Relaxed structures: MgLu2Ge2

In MgLu2Ge2, one Ge atom in 12 was replaced by Si, Ga or In. All runs used one cell of 30 atoms, in which the atoms and the lattice relaxed.

Si substituting for Ge in MgLu2Ge2 (P4/mbm), 1 in 12, relaxed in r2SCAN:
{"group": "Amm2", "cell": {"a": 12.382, "b": 10.047, "c": 10.038}, "sites": [["Ge", "2a", 0, 0, 0.1219], ["Ge", "4c", 0.3332, 0, 0.1245], ["Ge", "4c", 0.3333, 0, 0.8755], ["Ge", "4d", 0, 0.1244, 0.5001], ["Ge", "8f", 0.3329, 0.1244, 0.5001], ["Lu", "2b", 0.5, 0, 0.3227], ["Lu", "2b", 0.5, 0, 0.6772], ["Lu", "4c", 0.1655, 0, 0.6787], ["Lu", "4c", 0.1662, 0, 0.3224], ["Lu", "4e", 0.5, 0.1776, 0.9999], ["Lu", "8f", 0.1661, 0.177, 0.9992], ["Mg", "4d", 0, 0.2486, 0.7506], ["Mg", "8f", 0.3331, 0.2499, 0.2498], ["Si", "2a", 0, 0, 0.8783]]}

Si substituting for Ge in MgLu2Ge2 (P4/mbm), 1 in 12, relaxed in PBEsol:
{"group": "Amm2", "cell": {"a": 12.259, "b": 9.981, "c": 9.973}, "sites": [["Ge", "2a", 0, 0, 0.1227], ["Ge", "4c", 0.3332, 0, 0.1252], ["Ge", "4c", 0.3333, 0, 0.8748], ["Ge", "4d", 0, 0.1251, 0.5001], ["Ge", "8f", 0.3328, 0.1251, 0.5001], ["Lu", "2b", 0.5, 0, 0.3235], ["Lu", "2b", 0.5, 0, 0.6764], ["Lu", "4c", 0.1654, 0, 0.678], ["Lu", "4c", 0.1662, 0, 0.3232], ["Lu", "4e", 0.5, 0.1768, 0.9999], ["Lu", "8f", 0.166, 0.1761, 0.9992], ["Mg", "4d", 0, 0.2486, 0.7506], ["Mg", "8f", 0.333, 0.2499, 0.2498], ["Si", "2a", 0, 0, 0.8776]]}

Ga substituting for Ge in MgLu2Ge2 (P4/mbm), 1 in 12, relaxed in r2SCAN:
{"group": "Amm2", "cell": {"a": 12.429, "b": 10.04, "c": 10.066}, "sites": [["Ga", "2a", 0, 0, 0.8758], ["Ge", "2a", 0, 0, 0.1245], ["Ge", "4c", 0.3333, 0, 0.1248], ["Ge", "4c", 0.3337, 0, 0.8753], ["Ge", "4d", 0, 0.1248, 0.5007], ["Ge", "8f", 0.3334, 0.1246, 0.4999], ["Lu", "2b", 0.5, 0, 0.3224], ["Lu", "2b", 0.5, 0, 0.6776], ["Lu", "4c", 0.1657, 0, 0.3232], ["Lu", "4c", 0.1664, 0, 0.6776], ["Lu", "4e", 0.5, 0.1772, 0.9996], ["Lu", "8f", 0.1668, 0.1765, 0.9994], ["Mg", "4d", 0, 0.2492, 0.7508], ["Mg", "8f", 0.3333, 0.2498, 0.2497]]}

Ga substituting for Ge in MgLu2Ge2 (P4/mbm), 1 in 12, relaxed in PBEsol:
{"group": "Amm2", "cell": {"a": 12.306, "b": 9.975, "c": 10.0}, "sites": [["Ga", "2a", 0, 0, 0.875], ["Ge", "2a", 0, 0, 0.1248], ["Ge", "4c", 0.3333, 0, 0.1254], ["Ge", "4c", 0.3336, 0, 0.8747], ["Ge", "4d", 0, 0.1254, 0.5006], ["Ge", "8f", 0.3335, 0.1253, 0.4999], ["Lu", "2b", 0.5, 0, 0.3232], ["Lu", "2b", 0.5, 0, 0.6768], ["Lu", "4c", 0.1659, 0, 0.324], ["Lu", "4c", 0.1667, 0, 0.6764], ["Lu", "4e", 0.5, 0.1764, 0.9997], ["Lu", "8f", 0.1671, 0.176, 0.9996], ["Mg", "4d", 0, 0.2492, 0.7507], ["Mg", "8f", 0.3334, 0.2498, 0.2498]]}

In substituting for Ge in MgLu2Ge2 (P4/mbm), 1 in 12, relaxed in r2SCAN:
{"group": "Amm2", "cell": {"a": 12.488, "b": 10.075, "c": 10.129}, "sites": [["Ge", "2a", 0, 0, 0.1315], ["Ge", "4c", 0.3337, 0, 0.1247], ["Ge", "4c", 0.3342, 0, 0.8755], ["Ge", "4d", 0, 0.1251, 0.501], ["Ge", "8f", 0.3355, 0.1245, 0.4991], ["In", "2a", 0, 0, 0.8728], ["Lu", "2b", 0.5, 0, 0.3217], ["Lu", "2b", 0.5, 0, 0.6782], ["Lu", "4c", 0.1671, 0, 0.3242], ["Lu", "4c", 0.1714, 0, 0.6724], ["Lu", "4e", 0.5, 0.1763, 0.9994], ["Lu", "8f", 0.1699, 0.1789, 0.0017], ["Mg", "4d", 0, 0.2466, 0.249], ["Mg", "8f", 0.3351, 0.2498, 0.25]]}

In substituting for Ge in MgLu2Ge2 (P4/mbm), 1 in 12, relaxed in PBEsol:
{"group": "Amm2", "cell": {"a": 12.355, "b": 10.013, "c": 10.065}, "sites": [["Ge", "2a", 0, 0, 0.1314], ["Ge", "4c", 0.3337, 0, 0.1254], ["Ge", "4c", 0.3338, 0, 0.875], ["Ge", "4d", 0, 0.1257, 0.5009], ["Ge", "8f", 0.3358, 0.1252, 0.4991], ["In", "2a", 0, 0, 0.872], ["Lu", "2b", 0.5, 0, 0.3224], ["Lu", "2b", 0.5, 0, 0.6776], ["Lu", "4c", 0.1673, 0, 0.325], ["Lu", "4c", 0.1717, 0, 0.671], ["Lu", "4e", 0.5, 0.1756, 0.9995], ["Lu", "8f", 0.1701, 0.1785, 0.0022], ["Mg", "4d", 0, 0.2466, 0.2489], ["Mg", "8f", 0.3352, 0.2499, 0.25]]}
